Relaxed structures: Li2Te

Hydrostatic pressure was applied to Li2Te. The atoms and the lattice relaxed at each pressure.

Li2Te (Fm-3m), at 2 GPa, relaxed in PBEsol (VASP):
{"group": "Fm-3m", "cell": {"a": 6.311}, "sites": [["Li", "8c", 0.25, 0.25, 0.25], ["Te", "4a", 0, 0, 0]]}

Li2Te (Fm-3m), at 4 GPa, relaxed in PBEsol (VASP):
{"group": "Fm-3m", "cell": {"a": 6.202}, "sites": [["Li", "8c", 0.25, 0.25, 0.25], ["Te", "4a", 0, 0, 0]]}

Li2Te (Fm-3m), at 6 GPa, relaxed in PBEsol (VASP):
{"group": "Fm-3m", "cell": {"a": 6.112}, "sites": [["Li", "8c", 0.25, 0.25, 0.25], ["Te", "4a", 0, 0, 0]]}
